Relaxed structures: SrSnO3

In SrSnO3 at 10 GPa, every Sr atom was replaced by Mg, Ca or Pb. Each began in the structure of SrSnO3, and the atoms and the lattice relaxed at 10 GPa within its symmetry.

MgSnO3 (Pm-3m), at 10 GPa, relaxed in PBEsol (VASP):
{"group": "Pm-3m", "cell": {"a": 3.919}, "sites": [["Mg", "1b", 0.5, 0.5, 0.5], ["O", "3d", 0, 0, 0.5], ["Sn", "1a", 0, 0, 0]]}

CaSnO3 (Pm-3m), at 10 GPa, relaxed in PBEsol (VASP):
{"group": "Pm-3m", "cell": {"a": 3.951}, "sites": [["Ca", "1b", 0.5, 0.5, 0.5], ["O", "3d", 0, 0, 0.5], ["Sn", "1a", 0, 0, 0]]}

PbSnO3 (Pm-3m), at 10 GPa, relaxed in PBEsol (VASP):
{"group": "Pm-3m", "cell": {"a": 4.003}, "sites": [["O", "3d", 0, 0, 0.5], ["Pb", "1b", 0.5, 0.5, 0.5], ["Sn", "1a", 0, 0, 0]]}
